Relaxed structures: MgSc2Ir

In MgSc2Ir, every Sc atom was replaced by Ti, Zn or Hf. Each began in the structure of MgSc2Ir, and the atoms and the lattice relaxed within its symmetry.

MgSc2Ir (Fm-3m), relaxed in optPBE-vdW (VASP):
{"group": "Fm-3m", "cell": {"a": 6.692}, "sites": [["Ir", "4b", 0, 0, 0.5], ["Mg", "4a", 0, 0, 0], ["Sc", "8c", 0.25, 0.25, 0.25]]}

MgSc2Ir (Fm-3m), relaxed in AM05+SOC (VASP):
{"group": "Fm-3m", "cell": {"a": 6.621}, "sites": [["Ir", "4b", 0, 0, 0.5], ["Mg", "4a", 0, 0, 0], ["Sc", "8c", 0.25, 0.25, 0.25]]}

MgSc2Ir (Fm-3m), relaxed in r2SCAN+SOC (our DFT code):
{"group": "Fm-3m", "cell": {"a": 6.665}, "sites": [["Ir", "4b", 0, 0, 0.5], ["Mg", "4a", 0, 0, 0], ["Sc", "8c", 0.25, 0.25, 0.25]]}

MgSc2Ir (Fm-3m), relaxed in optB88-vdW (CP2K):
{"group": "Fm-3m", "cell": {"a": 6.669}, "sites": [["Ir", "4b", 0, 0, 0.5], ["Mg", "4a", 0, 0, 0], ["Sc", "8c", 0.25, 0.25, 0.25]]}

MgTi2Ir (Fm-3m), relaxed in PBEsol (our DFT code):
{"group": "Fm-3m", "cell": {"a": 6.301}, "sites": [["Ir", "4b", 0, 0, 0.5], ["Mg", "4a", 0, 0, 0], ["Ti", "8c", 0.25, 0.25, 0.25]]}

MgTi2Ir (Fm-3m), relaxed in optPBE-vdW (VASP):
{"group": "Fm-3m", "cell": {"a": 6.374}, "sites": [["Ir", "4b", 0, 0, 0.5], ["Mg", "4a", 0, 0, 0], ["Ti", "8c", 0.25, 0.25, 0.25]]}

MgTi2Ir (Fm-3m), relaxed in AM05+SOC (VASP):
{"group": "Fm-3m", "cell": {"a": 6.298}, "sites": [["Ir", "4b", 0, 0, 0.5], ["Mg", "4a", 0, 0, 0], ["Ti", "8c", 0.25, 0.25, 0.25]]}

MgTi2Ir (Fm-3m), relaxed in r2SCAN+SOC (our DFT code):
{"group": "Fm-3m", "cell": {"a": 6.337}, "sites": [["Ir", "4b", 0, 0, 0.5], ["Mg", "4a", 0, 0, 0], ["Ti", "8c", 0.25, 0.25, 0.25]]}

MgTi2Ir (Fm-3m), relaxed in optB88-vdW (CP2K):
{"group": "Fm-3m", "cell": {"a": 6.356}, "sites": [["Ir", "4b", 0, 0, 0.5], ["Mg", "4a", 0, 0, 0], ["Ti", "8c", 0.25, 0.25, 0.25]]}

MgZn2Ir (Fm-3m), unstable to distortion according to a learned potential, relaxed in r2SCAN (our DFT code):
{"group": "Fm-3m", "cell": {"a": 6.132}, "sites": [["Ir", "4b", 0, 0, 0.5], ["Mg", "4a", 0, 0, 0], ["Zn", "8c", 0.25, 0.25, 0.25]]}

MgZn2Ir (Fm-3m), unstable to distortion according to a learned potential, relaxed in PBEsol (our DFT code):
{"group": "Fm-3m", "cell": {"a": 6.113}, "sites": [["Ir", "4b", 0, 0, 0.5], ["Mg", "4a", 0, 0, 0], ["Zn", "8c", 0.25, 0.25, 0.25]]}

MgZn2Ir (Fm-3m), unstable to distortion according to a learned potential, relaxed in AM05+SOC (VASP):
{"group": "Fm-3m", "cell": {"a": 6.114}, "sites": [["Ir", "4b", 0, 0, 0.5], ["Mg", "4a", 0, 0, 0], ["Zn", "8c", 0.25, 0.25, 0.25]]}

MgZn2Ir (Fm-3m), unstable to distortion according to a learned potential, relaxed in r2SCAN+SOC (our DFT code):
{"group": "Fm-3m", "cell": {"a": 6.133}, "sites": [["Ir", "4b", 0, 0, 0.5], ["Mg", "4a", 0, 0, 0], ["Zn", "8c", 0.25, 0.25, 0.25]]}

MgZn2Ir (Fm-3m), unstable to distortion according to a learned potential, relaxed in optB88-vdW (CP2K):
{"group": "Fm-3m", "cell": {"a": 6.219}, "sites": [["Ir", "4b", 0, 0, 0.5], ["Mg", "4a", 0, 0, 0], ["Zn", "8c", 0.25, 0.25, 0.25]]}

MgHf2Ir (Fm-3m), relaxed in PBEsol (our DFT code):
{"group": "Fm-3m", "cell": {"a": 6.629}, "sites": [["Hf", "8c", 0.25, 0.25, 0.25], ["Ir", "4b", 0, 0, 0.5], ["Mg", "4a", 0, 0, 0]]}

MgHf2Ir (Fm-3m), relaxed in AM05+SOC (VASP):
{"group": "Fm-3m", "cell": {"a": 6.615}, "sites": [["Hf", "8c", 0.25, 0.25, 0.25], ["Ir", "4b", 0, 0, 0.5], ["Mg", "4a", 0, 0, 0]]}

MgHf2Ir (Fm-3m), relaxed in r2SCAN+SOC (our DFT code):
{"group": "Fm-3m", "cell": {"a": 6.662}, "sites": [["Hf", "8c", 0.25, 0.25, 0.25], ["Ir", "4b", 0, 0, 0.5], ["Mg", "4a", 0, 0, 0]]}

MgHf2Ir (Fm-3m), relaxed in optB88-vdW (CP2K):
{"group": "Fm-3m", "cell": {"a": 6.693}, "sites": [["Hf", "8c", 0.25, 0.25, 0.25], ["Ir", "4b", 0, 0, 0.5], ["Mg", "4a", 0, 0, 0]]}

MgTi2Ir (Fm-3m), held on the lattice of MgSc2Ir, relaxed in r2SCAN (our DFT code):
{"group": "Fm-3m", "cell": {"a": 6.668}, "sites": [["Ir", "4b", 0, 0, 0.5], ["Mg", "4a", 0, 0, 0], ["Ti", "8c", 0.25, 0.25, 0.25]]}

MgTi2Ir (Fm-3m), held on the lattice of MgSc2Ir, relaxed in PBEsol (our DFT code):
{"group": "Fm-3m", "cell": {"a": 6.614}, "sites": [["Ir", "4b", 0, 0, 0.5], ["Mg", "4a", 0, 0, 0], ["Ti", "8c", 0.25, 0.25, 0.25]]}

MgTi2Ir (Fm-3m), held on the lattice of MgSc2Ir, relaxed in AM05+SOC (VASP):
{"group": "Fm-3m", "cell": {"a": 6.621}, "sites": [["Ir", "4b", 0, 0, 0.5], ["Mg", "4a", 0, 0, 0], ["Ti", "8c", 0.25, 0.25, 0.25]]}

MgTi2Ir (Fm-3m), held on the lattice of MgSc2Ir, relaxed in r2SCAN+SOC (our DFT code):
{"group": "Fm-3m", "cell": {"a": 6.665}, "sites": [["Ir", "4b", 0, 0, 0.5], ["Mg", "4a", 0, 0, 0], ["Ti", "8c", 0.25, 0.25, 0.25]]}

MgTi2Ir (Fm-3m), held on the lattice of MgSc2Ir, relaxed in optB88-vdW (CP2K):
{"group": "Fm-3m", "cell": {"a": 6.669}, "sites": [["Ir", "4b", 0, 0, 0.5], ["Mg", "4a", 0, 0, 0], ["Ti", "8c", 0.25, 0.25, 0.25]]}
